Relaxed structures: Ge3N4

Hydrostatic pressure was applied to Ge3N4. The atoms and the lattice relaxed at each pressure.

Ge3N4 (P63/m), relaxed in OFR2 (VASP):
{"group": "P6_3/m", "cell": {"a": 8.065, "c": 3.087}, "sites": [["Ge", "6h", 0.1698, 0.4065, 0.25], ["N", "2c", "1/3", "2/3", 0.25], ["N", "6h", 0.0262, 0.3308, 0.75]]}

Ge3N4 (P63/m), relaxed in r2SCAN+D3(BJ)-ATM (our DFT code):
{"group": "P6_3/m", "cell": {"a": 8.028, "c": 3.075}, "sites": [["Ge", "6h", 0.1709, 0.4063, 0.25], ["N", "2c", "1/3", "2/3", 0.25], ["N", "6h", 0.0274, 0.3305, 0.75]]}

Ge3N4 (P63/m), relaxed in r2SCANh (our DFT code):
{"group": "P6_3/m", "cell": {"a": 8.021, "c": 3.072}, "sites": [["Ge", "6h", 0.1716, 0.4063, 0.25], ["N", "2c", "1/3", "2/3", 0.25], ["N", "6h", 0.0281, 0.3307, 0.75]]}

Ge3N4 (P63/m), relaxed in optB88-vdW (CP2K):
{"group": "P6_3/m", "cell": {"a": 8.136, "c": 3.12}, "sites": [["Ge", "6h", 0.1693, 0.4065, 0.25], ["N", "2c", "1/3", "2/3", 0.25], ["N", "6h", 0.0258, 0.3313, 0.75]]}

Ge3N4 (P63/m), at 5 GPa, relaxed in r2SCAN (our DFT code):
{"group": "P6_3/m", "cell": {"a": 7.976, "c": 3.058}, "sites": [["Ge", "6h", 0.1693, 0.4064, 0.25], ["N", "2c", "1/3", "2/3", 0.25], ["N", "6h", 0.0258, 0.3301, 0.75]]}

Ge3N4 (P63/m), at 5 GPa, relaxed in PBEsol (our DFT code):
{"group": "P6_3/m", "cell": {"a": 7.985, "c": 3.062}, "sites": [["Ge", "6h", 0.167, 0.4067, 0.25], ["N", "2c", "1/3", "2/3", 0.25], ["N", "6h", 0.0235, 0.3297, 0.75]]}

Ge3N4 (P63/m), at 5 GPa, relaxed in OFR2 (VASP):
{"group": "P6_3/m", "cell": {"a": 7.994, "c": 3.065}, "sites": [["Ge", "6h", 0.1674, 0.4066, 0.25], ["N", "2c", "1/3", "2/3", 0.25], ["N", "6h", 0.0238, 0.3301, 0.75]]}

Ge3N4 (P63/m), at 5 GPa, relaxed in r2SCAN+D3(BJ)-ATM (our DFT code):
{"group": "P6_3/m", "cell": {"a": 7.962, "c": 3.054}, "sites": [["Ge", "6h", 0.1689, 0.4064, 0.25], ["N", "2c", "1/3", "2/3", 0.25], ["N", "6h", 0.0254, 0.33, 0.75]]}

Ge3N4 (P63/m), at 5 GPa, relaxed in r2SCANh (our DFT code):
{"group": "P6_3/m", "cell": {"a": 7.956, "c": 3.051}, "sites": [["Ge", "6h", 0.1696, 0.4064, 0.25], ["N", "2c", "1/3", "2/3", 0.25], ["N", "6h", 0.0262, 0.3301, 0.75]]}

Ge3N4 (P63/m), at 5 GPa, relaxed in HSE06 (VASP):
{"group": "P6_3/m", "cell": {"a": 7.959, "c": 3.053}, "sites": [["Ge", "6h", 0.1697, 0.4064, 0.25], ["N", "2c", "1/3", "2/3", 0.25], ["N", "6h", 0.0263, 0.33, 0.75]]}

Ge3N4 (P63/m), at 5 GPa, relaxed in optB88-vdW (CP2K):
{"group": "P6_3/m", "cell": {"a": 8.055, "c": 3.093}, "sites": [["Ge", "6h", 0.1672, 0.4066, 0.25], ["N", "2c", "1/3", "2/3", 0.25], ["N", "6h", 0.0237, 0.3307, 0.75]]}

Ge3N4 (P63/m), at 10 GPa, relaxed in r2SCAN (our DFT code):
{"group": "P6_3/m", "cell": {"a": 7.914, "c": 3.039}, "sites": [["Ge", "6h", 0.1673, 0.4065, 0.25], ["N", "2c", "1/3", "2/3", 0.25], ["N", "6h", 0.0239, 0.3295, 0.75]]}

Ge3N4 (P63/m), at 10 GPa, relaxed in PBEsol (our DFT code):
{"group": "P6_3/m", "cell": {"a": 7.918, "c": 3.041}, "sites": [["Ge", "6h", 0.1645, 0.4069, 0.25], ["N", "2c", "1/3", "2/3", 0.25], ["N", "6h", 0.021, 0.329, 0.75]]}

Ge3N4 (P63/m), at 10 GPa, relaxed in OFR2 (VASP):
{"group": "P6_3/m", "cell": {"a": 7.928, "c": 3.044}, "sites": [["Ge", "6h", 0.1648, 0.4069, 0.25], ["N", "2c", "1/3", "2/3", 0.25], ["N", "6h", 0.0212, 0.3293, 0.75]]}

Ge3N4 (P63/m), at 10 GPa, relaxed in r2SCAN+D3(BJ)-ATM (our DFT code):
{"group": "P6_3/m", "cell": {"a": 7.9, "c": 3.035}, "sites": [["Ge", "6h", 0.1668, 0.4065, 0.25], ["N", "2c", "1/3", "2/3", 0.25], ["N", "6h", 0.0235, 0.3294, 0.75]]}

Ge3N4 (P63/m), at 10 GPa, relaxed in r2SCANh (our DFT code):
{"group": "P6_3/m", "cell": {"a": 7.896, "c": 3.032}, "sites": [["Ge", "6h", 0.1677, 0.4065, 0.25], ["N", "2c", "1/3", "2/3", 0.25], ["N", "6h", 0.0243, 0.3296, 0.75]]}

Ge3N4 (P63/m), at 10 GPa, relaxed in HSE06 (VASP):
{"group": "P6_3/m", "cell": {"a": 7.899, "c": 3.034}, "sites": [["Ge", "6h", 0.1676, 0.4065, 0.25], ["N", "2c", "1/3", "2/3", 0.25], ["N", "6h", 0.0243, 0.3295, 0.75]]}

Ge3N4 (P63/m), at 10 GPa, relaxed in optB88-vdW (CP2K):
{"group": "P6_3/m", "cell": {"a": 7.983, "c": 3.069}, "sites": [["Ge", "6h", 0.1651, 0.4067, 0.25], ["N", "2c", "1/3", "2/3", 0.25], ["N", "6h", 0.0218, 0.3301, 0.75]]}

Ge3N4 (P63/m), at 15 GPa, relaxed in r2SCAN (our DFT code):
{"group": "P6_3/m", "cell": {"a": 7.857, "c": 3.021}, "sites": [["Ge", "6h", 0.1653, 0.4066, 0.25], ["N", "2c", "1/3", "2/3", 0.25], ["N", "6h", 0.022, 0.3289, 0.75]]}

Ge3N4 (P63/m), at 15 GPa, relaxed in PBEsol (our DFT code):
{"group": "P6_3/m", "cell": {"a": 7.858, "c": 3.023}, "sites": [["Ge", "6h", 0.162, 0.4071, 0.25], ["N", "2c", "1/3", "2/3", 0.25], ["N", "6h", 0.0187, 0.3282, 0.75]]}

Ge3N4 (P63/m), at 15 GPa, relaxed in OFR2 (VASP):
{"group": "P6_3/m", "cell": {"a": 7.866, "c": 3.025}, "sites": [["Ge", "6h", 0.1622, 0.407, 0.25], ["N", "2c", "1/3", "2/3", 0.25], ["N", "6h", 0.0189, 0.3284, 0.75]]}

Ge3N4 (P63/m), at 15 GPa, relaxed in r2SCAN+D3(BJ)-ATM (our DFT code):
{"group": "P6_3/m", "cell": {"a": 7.844, "c": 3.017}, "sites": [["Ge", "6h", 0.1648, 0.4066, 0.25], ["N", "2c", "1/3", "2/3", 0.25], ["N", "6h", 0.0216, 0.3288, 0.75]]}

Ge3N4 (P63/m), at 15 GPa, relaxed in r2SCANh (our DFT code):
{"group": "P6_3/m", "cell": {"a": 7.841, "c": 3.015}, "sites": [["Ge", "6h", 0.1657, 0.4066, 0.25], ["N", "2c", "1/3", "2/3", 0.25], ["N", "6h", 0.0225, 0.329, 0.75]]}

Ge3N4 (P63/m), at 15 GPa, relaxed in HSE06 (VASP):
{"group": "P6_3/m", "cell": {"a": 7.843, "c": 3.017}, "sites": [["Ge", "6h", 0.1655, 0.4066, 0.25], ["N", "2c", "1/3", "2/3", 0.25], ["N", "6h", 0.0223, 0.3289, 0.75]]}

Ge3N4 (P63/m), at 15 GPa, relaxed in optB88-vdW (CP2K):
{"group": "P6_3/m", "cell": {"a": 7.917, "c": 3.049}, "sites": [["Ge", "6h", 0.1632, 0.4068, 0.25], ["N", "2c", "1/3", "2/3", 0.25], ["N", "6h", 0.02, 0.3294, 0.75]]}
